Relaxed structures: SnTiSe4

Hydrostatic pressure was applied to SnTiSe4. The atoms and the lattice relaxed at each pressure.

SnTiSe4 (P-42c), at 1.5 GPa, relaxed in r2SCAN (VASP):
{"group": "P-42c", "cell": {"a": 5.638, "c": 10.608}, "sites": [["Se", "8n", 0.2646, 0.2711, 0.1295], ["Sn", "2e", 0, 0, 0], ["Ti", "2b", 0, 0.5, 0.75]]}

SnTiSe4 (P-42c), at 1.5 GPa, relaxed in PBEsol (VASP):
{"group": "P-42c", "cell": {"a": 5.483, "c": 10.528}, "sites": [["Se", "8n", 0.2653, 0.2866, 0.1312], ["Sn", "2e", 0, 0, 0], ["Ti", "2b", 0, 0.5, 0.75]]}

SnTiSe4 (P-42c), at 3 GPa, relaxed in r2SCAN (VASP):
{"group": "P-42c", "cell": {"a": 5.521, "c": 10.555}, "sites": [["Se", "8n", 0.2637, 0.28, 0.13], ["Sn", "2e", 0, 0, 0], ["Ti", "2b", 0, 0.5, 0.75]]}

SnTiSe4 (P-42c), at 3 GPa, relaxed in PBEsol (VASP):
{"group": "P-42c", "cell": {"a": 5.391, "c": 10.417}, "sites": [["Se", "8n", 0.2645, 0.2951, 0.1317], ["Sn", "2e", 0, 0, 0], ["Ti", "2b", 0, 0.5, 0.75]]}

SnTiSe4 (P-42c), at 4.5 GPa, relaxed in r2SCAN (VASP):
{"group": "P-42c", "cell": {"a": 5.439, "c": 10.483}, "sites": [["Se", "8n", 0.2631, 0.2866, 0.1303], ["Sn", "2e", 0, 0, 0], ["Ti", "2b", 0, 0.5, 0.75]]}

SnTiSe4 (P-42c), at 4.5 GPa, relaxed in PBEsol (VASP):
{"group": "P-42c", "cell": {"a": 5.331, "c": 10.283}, "sites": [["Se", "8n", 0.2638, 0.3013, 0.132], ["Sn", "2e", 0, 0, 0], ["Ti", "2b", 0, 0.5, 0.75]]}
